Relaxed structures: Cu8In

Films of Cu8In with (100) faces were cut to different thicknesses. Each has the bulk's composition, and bare surfaces. Indices refer to the conventional cell of the ordered crystal (I4/mmm). On the cubic axes of the simpler crystal in which Cu and In aren't told apart, (100) is of the type {110}. The in-plane lattice was held at the bulk's, and all atoms relaxed.

Cu8In (I4/mmm), relaxed in r2SCAN+D3(BJ):
{"group": "I4/mmm", "cell": {"a": 7.739, "c": 3.671}, "sites": [["Cu", "8h", 0.1747, 0.1747, 0.5], ["Cu", "8i", 0, 0.3408, 0], ["In", "2a", 0, 0, 0]]}

The (100) surface of Cu8In (I4/mmm), 3.9 Å film, relaxed in r2SCAN:
9
Lattice="7.7983 0 0 0 3.7028 0 0 0 15.7056" pbc="T T F"
Cu 2.438 0 6.637
Cu 5.361 0 6.637
Cu 0 0 6.668
Cu 1.22 1.851 7.853
In 3.899 1.851 7.853
Cu 6.579 1.851 7.853
Cu 0 0 9.038
Cu 2.438 0 9.069
Cu 5.361 0 9.069

The (100) surface of Cu8In (I4/mmm), 3.9 Å film, relaxed in PBEsol:
9
Lattice="7.7686 0 0 0 3.6823 0 0 0 15.7056" pbc="T T F"
Cu 2.433 0 6.637
Cu 5.336 0 6.637
Cu 0 0 6.667
Cu 1.217 1.841 7.853
In 3.884 1.841 7.853
Cu 6.551 1.841 7.853
Cu 0 0 9.038
Cu 2.433 0 9.069
Cu 5.336 0 9.069

The (100) surface of Cu8In (I4/mmm), 3.9 Å film, relaxed in r2SCAN+D3(BJ):
9
Lattice="7.7393 0 0 0 3.6713 0 0 0 15.7056" pbc="T T F"
Cu 2.427 0 6.624
Cu 5.312 0 6.624
Cu 0 0 6.661
Cu 1.214 1.836 7.853
In 3.87 1.836 7.853
Cu 6.526 1.836 7.853
Cu 0 0 9.045
Cu 2.427 0 9.082
Cu 5.312 0 9.082

The (100) surface of Cu8In (I4/mmm), 7.8 Å film, relaxed in r2SCAN:
18
Lattice="7.7983 0 0 0 3.7028 0 0 0 19.5824" pbc="T T F"
Cu 2.363 0 6.656
Cu 5.436 0 6.656
Cu 0 0 6.802
In 3.899 1.851 7.575
Cu 1.232 1.851 7.879
Cu 6.567 1.851 7.879
Cu 0 0 9.246
Cu 2.56 0 9.199
Cu 5.239 0 9.199
Cu 3.899 1.851 10.336
Cu 1.34 1.851 10.383
Cu 6.459 1.851 10.383
Cu 2.667 0 11.703
Cu 5.131 0 11.703
In 0 0 12.007
Cu 3.899 1.851 12.78
Cu 1.537 1.851 12.927
Cu 6.262 1.851 12.927

The (100) surface of Cu8In (I4/mmm), 7.8 Å film, relaxed in PBEsol:
18
Lattice="7.7686 0 0 0 3.6823 0 0 0 19.5824" pbc="T T F"
Cu 2.361 0 6.663
Cu 5.408 0 6.663
Cu 0 0 6.798
In 3.884 1.841 7.595
Cu 1.228 1.841 7.883
Cu 6.541 1.841 7.883
Cu 0 0 9.241
Cu 2.55 0 9.201
Cu 5.218 0 9.201
Cu 3.884 1.841 10.342
Cu 1.334 1.841 10.381
Cu 6.435 1.841 10.381
Cu 2.656 0 11.699
Cu 5.112 0 11.699
In 0 0 11.987
Cu 3.884 1.841 12.784
Cu 1.523 1.841 12.919
Cu 6.245 1.841 12.919

The (100) surface of Cu8In (I4/mmm), 7.8 Å film, relaxed in r2SCAN+D3(BJ):
18
Lattice="7.7393 0 0 0 3.6713 0 0 0 19.5824" pbc="T T F"
Cu 2.354 0 6.642
Cu 5.386 0 6.642
Cu 0 0 6.794
In 3.87 1.836 7.591
Cu 1.225 1.836 7.884
Cu 6.515 1.836 7.884
Cu 0 0 9.242
Cu 2.541 0 9.198
Cu 5.198 0 9.198
Cu 3.87 1.836 10.341
Cu 1.328 1.836 10.384
Cu 6.411 1.836 10.384
Cu 2.645 0 11.699
Cu 5.094 0 11.699
In 0 0 11.991
Cu 3.87 1.836 12.788
Cu 1.516 1.836 12.94
Cu 6.223 1.836 12.94

The (100) surface of Cu8In (I4/mmm), 11.6 Å film, relaxed in r2SCAN:
27
Lattice="7.7983 0 0 0 3.7028 0 0 0 23.4593" pbc="T T F"
Cu 0 0 6.699
Cu 2.379 0 6.683
Cu 5.419 0 6.683
In 3.899 1.851 7.631
Cu 1.226 1.851 7.842
Cu 6.573 1.851 7.842
Cu 0 0 9.109
Cu 2.586 0 9.215
Cu 5.212 0 9.215
Cu 1.372 1.851 10.363
Cu 6.426 1.851 10.363
Cu 3.899 1.851 10.457
In 0 0 11.73
Cu 2.664 0 11.73
Cu 5.135 0 11.73
Cu 3.899 1.851 13.003
Cu 1.372 1.851 13.097
Cu 6.426 1.851 13.097
Cu 2.586 0 14.244
Cu 5.212 0 14.244
Cu 0 0 14.351
Cu 1.226 1.851 15.617
Cu 6.573 1.851 15.617
In 3.899 1.851 15.829
Cu 0 0 16.76
Cu 2.379 0 16.777
Cu 5.419 0 16.777

The (100) surface of Cu8In (I4/mmm), 11.6 Å film, relaxed in PBEsol:
27
Lattice="7.7686 0 0 0 3.6823 0 0 0 23.4593" pbc="T T F"
Cu 0 0 6.712
Cu 2.377 0 6.692
Cu 5.391 0 6.692
In 3.884 1.841 7.652
Cu 1.223 1.841 7.857
Cu 6.546 1.841 7.857
Cu 0 0 9.121
Cu 2.576 0 9.221
Cu 5.193 0 9.221
Cu 1.365 1.841 10.369
Cu 6.403 1.841 10.369
Cu 3.884 1.841 10.46
In 0 0 11.73
Cu 2.652 0 11.73
Cu 5.117 0 11.73
Cu 3.884 1.841 12.999
Cu 1.365 1.841 13.09
Cu 6.403 1.841 13.09
Cu 2.576 0 14.238
Cu 5.193 0 14.238
Cu 0 0 14.339
Cu 1.223 1.841 15.603
Cu 6.546 1.841 15.603
In 3.884 1.841 15.808
Cu 0 0 16.747
Cu 2.377 0 16.768
Cu 5.391 0 16.768

The (100) surface of Cu8In (I4/mmm), 11.6 Å film, relaxed in r2SCAN+D3(BJ):
27
Lattice="7.7393 0 0 0 3.6713 0 0 0 23.4593" pbc="T T F"
Cu 0 0 6.707
Cu 2.372 0 6.673
Cu 5.367 0 6.673
In 3.87 1.836 7.653
Cu 1.22 1.836 7.857
Cu 6.52 1.836 7.857
Cu 0 0 9.121
Cu 2.565 0 9.222
Cu 5.174 0 9.222
Cu 1.359 1.836 10.371
Cu 6.381 1.836 10.371
Cu 3.87 1.836 10.462
In 0 0 11.73
Cu 2.642 0 11.73
Cu 5.097 0 11.73
Cu 3.87 1.836 12.998
Cu 1.359 1.836 13.089
Cu 6.381 1.836 13.089
Cu 2.565 0 14.237
Cu 5.174 0 14.237
Cu 0 0 14.338
Cu 1.22 1.836 15.602
Cu 6.52 1.836 15.602
In 3.87 1.836 15.806
Cu 0 0 16.752
Cu 2.372 0 16.787
Cu 5.367 0 16.787

The (100) surface of Cu8In (I4/mmm), 15.5 Å film, relaxed in r2SCAN:
36
Lattice="7.7983 0 0 0 3.7028 0 0 0 27.3361" pbc="T T F"
Cu 0 0 6.721
Cu 2.379 0 6.676
Cu 5.419 0 6.676
In 3.899 1.851 7.617
Cu 1.228 1.851 7.851
Cu 6.57 1.851 7.851
Cu 0 0 9.127
Cu 2.577 0 9.204
Cu 5.221 0 9.204
Cu 1.37 1.851 10.371
Cu 3.899 1.851 10.41
Cu 6.429 1.851 10.371
Cu 2.662 0 11.716
Cu 5.136 0 11.716
In 0 0 11.756
Cu 3.899 1.851 12.916
Cu 1.368 1.851 13.082
Cu 6.43 1.851 13.082
Cu 2.531 0 14.254
Cu 5.267 0 14.254
Cu 0 0 14.42
Cu 1.237 1.851 15.62
In 3.899 1.851 15.58
Cu 6.561 1.851 15.62
Cu 0 0 16.927
Cu 2.529 0 16.966
Cu 5.269 0 16.966
Cu 1.322 1.851 18.132
Cu 6.476 1.851 18.132
Cu 3.899 1.851 18.209
Cu 2.671 0 19.485
Cu 5.127 0 19.485
In 0 0 19.719
Cu 3.899 1.851 20.616
Cu 1.52 1.851 20.661
Cu 6.278 1.851 20.661

The (100) surface of Cu8In (I4/mmm), 15.5 Å film, relaxed in PBEsol:
36
Lattice="7.7686 0 0 0 3.6823 0 0 0 27.3361" pbc="T T F"
Cu 0 0 6.74
Cu 2.377 0 6.693
Cu 5.392 0 6.693
In 3.884 1.841 7.646
Cu 1.225 1.841 7.872
Cu 6.544 1.841 7.872
Cu 0 0 9.144
Cu 2.567 0 9.219
Cu 5.201 0 9.219
Cu 1.363 1.841 10.383
Cu 3.884 1.841 10.423
Cu 6.406 1.841 10.383
Cu 2.65 0 11.724
Cu 5.118 0 11.724
In 0 0 11.761
Cu 3.884 1.841 12.924
Cu 1.361 1.841 13.083
Cu 6.408 1.841 13.083
Cu 2.524 0 14.253
Cu 5.245 0 14.253
Cu 0 0 14.412
Cu 1.234 1.841 15.612
In 3.884 1.841 15.575
Cu 6.535 1.841 15.612
Cu 0 0 16.913
Cu 2.521 0 16.953
Cu 5.247 0 16.953
Cu 1.317 1.841 18.117
Cu 6.452 1.841 18.117
Cu 3.884 1.841 18.192
Cu 2.659 0 19.464
Cu 5.109 0 19.464
In 0 0 19.69
Cu 1.508 1.841 20.643
Cu 3.884 1.841 20.596
Cu 6.261 1.841 20.643

The (100) surface of Cu8In (I4/mmm), 15.5 Å film, relaxed in r2SCAN+D3(BJ):
36
Lattice="7.7393 0 0 0 3.6713 0 0 0 27.3361" pbc="T T F"
Cu 0 0 6.745
Cu 2.371 0 6.683
Cu 5.368 0 6.683
In 3.87 1.836 7.654
Cu 1.222 1.836 7.883
Cu 6.517 1.836 7.883
Cu 0 0 9.154
Cu 2.557 0 9.226
Cu 5.182 0 9.226
Cu 1.357 1.836 10.393
Cu 3.87 1.836 10.428
Cu 6.383 1.836 10.393
Cu 2.64 0 11.727
Cu 5.099 0 11.727
In 0 0 11.769
Cu 3.87 1.836 12.922
Cu 1.354 1.836 13.087
Cu 6.385 1.836 13.087
Cu 2.515 0 14.249
Cu 5.224 0 14.249
Cu 0 0 14.414
Cu 1.229 1.836 15.609
In 3.87 1.836 15.568
Cu 6.51 1.836 15.609
Cu 0 0 16.908
Cu 2.513 0 16.943
Cu 5.226 0 16.943
Cu 1.312 1.836 18.11
Cu 6.427 1.836 18.11
Cu 3.87 1.836 18.182
Cu 2.648 0 19.453
Cu 5.092 0 19.453
In 0 0 19.682
Cu 3.87 1.836 20.592
Cu 1.498 1.836 20.653
Cu 6.241 1.836 20.653
